Relaxed structures: MgScB4

One point defect at a time was put into MgScB4: Mg vacancy; Sc-on-Mg antisite; B interstitial. The perfect cell has 24 atoms. Its lattice was held, and the atoms relaxed.

A neutral Mg vacancy in MgScB4 (Pmmm), 24-atom cell, relaxed in PBEsol (GPAW):
{"group": "Fmmm", "cell": {"a": 6.993, "b": 10.633, "c": 12.43}, "sites": [["B", "16k", 0.25, 0.1649, 0.25], ["B", "16o", 0.247, 0.1649, 0.5], ["B", "32p", 0.2475, 0.082, 0.376], ["Mg", "4b", 0, 0, 0.5], ["Mg", "8i", 0, 0, 0.2464], ["Sc", "16m", 0, 0.2452, 0.1236]]}

A neutral Sc-on-Mg antisite in MgScB4 (Pmmm), 24-atom cell, relaxed in PBEsol (GPAW):
{"group": "Fmmm", "cell": {"a": 6.993, "b": 10.633, "c": 12.43}, "sites": [["B", "16k", 0.25, 0.1668, 0.25], ["B", "16o", 0.2459, 0.1661, 0], ["B", "32p", 0.2456, 0.083, 0.1251], ["Mg", "4b", 0, 0, 0.5], ["Mg", "8i", 0, 0, 0.2504], ["Sc", "4a", 0, 0, 0], ["Sc", "16m", 0, 0.2488, 0.3748]]}

A neutral B interstitial in MgScB4 (Pmmm), 24-atom cell, relaxed in PBEsol (GPAW):
{"group": "Fmm2", "cell": {"a": 6.993, "b": 12.43, "c": 10.633}, "sites": [["B", "4a", 0, 0, 0.4138], ["B", "4a", 0, 0, 0.5834], ["B", "4a", 0, 0, 0.9282], ["B", "8c", 0, 0.1177, 0.1622], ["B", "8c", 0, 0.1234, 0.3294], ["B", "8c", 0, 0.1263, 0.8346], ["B", "8c", 0, 0.1272, 0.6686], ["B", "8c", 0, 0.2476, 0.0828], ["B", "8c", 0, 0.2491, 0.4132], ["B", "8d", 0.1104, 0, 0.089], ["Mg", "8b", 0.25, 0.25, 0.247], ["Mg", "8d", 0.2315, 0, 0.7627], ["Sc", "16e", 0.2396, 0.1305, 0.4951]]}
